Relaxed structures: CsCrS2

In CsCrS2, one S atom in 14 was replaced by P, Br or Sb. All runs used one cell of 28 atoms, in which the atoms and the lattice relaxed.

CsCrS2 (R-3m), spin-polarized, relaxed in r2SCAN:
{"group": "R-3m", "cell": {"a": 3.719, "c": 23.168}, "sites": [["Cr", "3a", 0, 0, 0], ["Cs", "3b", 0, 0, 0.5], ["S", "6c", 0, 0, 0.28]]}

P substituting for S in CsCrS2 (R-3m), 1 in 14, spin-polarized, relaxed in r2SCAN:
{"group": "R3", "cell": {"a": 9.88, "c": 23.065}, "sites": [["Cr", "3a", 0, 0, 0.572], ["Cr", "9b", 0.0471, 0.2383, 0.2379], ["Cr", "9b", 0.1393, 0.7151, 0.5699], ["Cs", "3a", 0, 0, 0.0699], ["Cs", "9b", 0.0492, 0.2388, 0.739], ["Cs", "9b", 0.1438, 0.7151, 0.0704], ["P", "3a", 0, 0, 0.861], ["S", "3a", 0, 0, 0.2908], ["S", "9b", 0.0472, 0.2384, 0.9571], ["S", "9b", 0.0477, 0.2364, 0.5178], ["S", "9b", 0.1423, 0.7121, 0.851], ["S", "9b", 0.1468, 0.7181, 0.2924]]}

P substituting for S in CsCrS2 (R-3m), 1 in 14, spin-polarized, relaxed in PBEsol:
{"group": "R3", "cell": {"a": 9.741, "c": 22.481}, "sites": [["Cr", "3a", 0, 0, 0.8564], ["Cr", "9b", 0.0481, 0.8072, 0.5257], ["Cr", "9b", 0.1424, 0.428, 0.8573], ["Cs", "3a", 0, 0, 0.3585], ["Cs", "9b", 0.0484, 0.8102, 0.025], ["Cs", "9b", 0.144, 0.4279, 0.356], ["P", "3a", 0, 0, 0.5679], ["S", "3a", 0, 0, 0.1382], ["S", "9b", 0.046, 0.8092, 0.2439], ["S", "9b", 0.0512, 0.8134, 0.8029], ["S", "9b", 0.1422, 0.4285, 0.1386], ["S", "9b", 0.1444, 0.4302, 0.5771]]}

Br substituting for S in CsCrS2 (R-3m), 1 in 14, spin-polarized, relaxed in r2SCAN:
{"group": "R3", "cell": {"a": 9.942, "c": 23.273}, "sites": [["Br", "3a", 0, 0, 0.5851], ["Cr", "3a", 0, 0, 0.8566], ["Cr", "9b", 0.0512, 0.796, 0.5211], ["Cr", "9b", 0.1408, 0.4304, 0.8567], ["Cs", "3a", 0, 0, 0.3573], ["Cs", "9b", 0.0458, 0.8091, 0.0228], ["Cs", "9b", 0.1377, 0.4187, 0.3609], ["S", "3a", 0, 0, 0.1369], ["S", "9b", 0.0434, 0.8085, 0.2431], ["S", "9b", 0.0556, 0.8177, 0.8021], ["S", "9b", 0.1441, 0.4303, 0.5764], ["S", "9b", 0.1466, 0.4297, 0.1382]]}

Br substituting for S in CsCrS2 (R-3m), 1 in 14, spin-polarized, relaxed in PBEsol:
{"group": "R3", "cell": {"a": 9.79, "c": 22.677}, "sites": [["Br", "3a", 0, 0, 0.5837], ["Cr", "3a", 0, 0, 0.8567], ["Cr", "9b", 0.0511, 0.7972, 0.5211], ["Cr", "9b", 0.1411, 0.4303, 0.8567], ["Cs", "3a", 0, 0, 0.3565], ["Cs", "9b", 0.0463, 0.8095, 0.0227], ["Cs", "9b", 0.1378, 0.4196, 0.3615], ["S", "3a", 0, 0, 0.1372], ["S", "9b", 0.0443, 0.8081, 0.2428], ["S", "9b", 0.0538, 0.8156, 0.8029], ["S", "9b", 0.1437, 0.4294, 0.5761], ["S", "9b", 0.1465, 0.43, 0.1382]]}

Sb substituting for S in CsCrS2 (R-3m), 1 in 14, spin-polarized, relaxed in r2SCAN (doubtful):
{"group": "R3", "cell": {"a": 9.981, "c": 23.207}, "sites": [["Cr", "3a", 0, 0, 0.8559], ["Cr", "9b", 0.0515, 0.7943, 0.5238], ["Cr", "9b", 0.141, 0.4304, 0.8565], ["Cs", "3a", 0, 0, 0.3581], ["Cs", "9b", 0.0438, 0.8072, 0.0229], ["Cs", "9b", 0.1354, 0.4151, 0.3611], ["S", "3a", 0, 0, 0.1366], ["S", "9b", 0.0408, 0.8087, 0.2429], ["S", "9b", 0.0566, 0.8183, 0.8017], ["S", "9b", 0.1454, 0.4332, 0.576], ["S", "9b", 0.1466, 0.4294, 0.1393], ["Sb", "3a", 0, 0, 0.5768]]}

Sb substituting for S in CsCrS2 (R-3m), 1 in 14, spin-polarized, relaxed in PBEsol:
{"group": "R3", "cell": {"a": 9.829, "c": 22.632}, "sites": [["Cr", "3a", 0, 0, 0.5729], ["Cr", "9b", 0.0443, 0.2365, 0.239], ["Cr", "9b", 0.1295, 0.7186, 0.5717], ["Cs", "3a", 0, 0, 0.0715], ["Cs", "9b", 0.0543, 0.254, 0.7336], ["Cs", "9b", 0.1392, 0.7092, 0.0725], ["S", "3a", 0, 0, 0.2919], ["S", "9b", 0.0449, 0.234, 0.5196], ["S", "9b", 0.0503, 0.2358, 0.9553], ["S", "9b", 0.1421, 0.7085, 0.853], ["S", "9b", 0.1519, 0.7232, 0.2934], ["Sb", "3a", 0, 0, 0.8495]]}
